Tetragonal Ca3CePd4 from first principles

Ca3CePd4 was derived from Ca3LaPd4 (P4/mmm) by replacing La by Ce.

How was it computed?
PBEsol: plane-wave DFT (VASP), gave the structure
MACE-MPA-0: machine-learned potential, relaxed for itself
r2SCAN: meta-GGA DFT (VASP), relaxed for itself

Computing times, on virtual CPUs of a shared AMD EPYC server
Method | k-points | One run
PBEsol (VASP) | 11×11×3 | 1.7 min on 8 CPUs
r2SCAN (VASP) | 11×11×3 | 8.9 min on 16 CPUs
MACE-MPA-0 | n/a | under 1 s on 1 CPU
One run is the wall time to compute the 8-atom cell from scratch, at fixed geometry with those k-points, plus any analysis of its bands, orbitals and charges, which differs between methods.

PBEsol: Without U the 4f levels lie too near the Fermi level. r2SCAN: Without U the 4f levels lie too near the Fermi level. The density of states is a broadened average over interpolated bands, and can be 20% or more from the value at the Fermi level itself. The spins were started parallel, and another order may lie lower.

Where are the atoms?
{"space_group": "P4/mmm (No. 123)", "abc_angstrom": [3.484, 3.484, 14.015], "angles": [90, 90, 90], "sites": [["Ca", "1a", 0, 0, 0], ["Ca", "2g", 0, 0, 0.2454], ["Pd", "2h", 0.5, 0.5, 0.123], ["Pd", "2h", 0.5, 0.5, 0.3825], ["Ce", "1b", 0, 0, 0.5]]}

What does the calculation predict?
Property | PBEsol | MACE-MPA-0 | r2SCAN
Formation energy (eV/atom) | −0.604 | −0.682 | −0.679
Spin moment per atom (μB) | 0.07 | n/a | 0.12
Volume per atom (Å³) | 21.27 | 22.36 | 22.08
Bulk modulus (GPa) | n/a | 57 | n/a
Density of states at E_F (states/eV per atom) | 1.12 | n/a | 0.79

It has no band gap in PBEsol, and the states at the Fermi level are mainly Ce f. Local-orbital PBEsol in the program CP2K has no result, as it didn't converge within the allowed steps. r2SCAN in our DFT code has no result, as it didn't converge within the allowed steps.

What is known of its stability?
At 0 K, MACE-MPA-0 finds no imaginary vibration in a supercell of 32 atoms.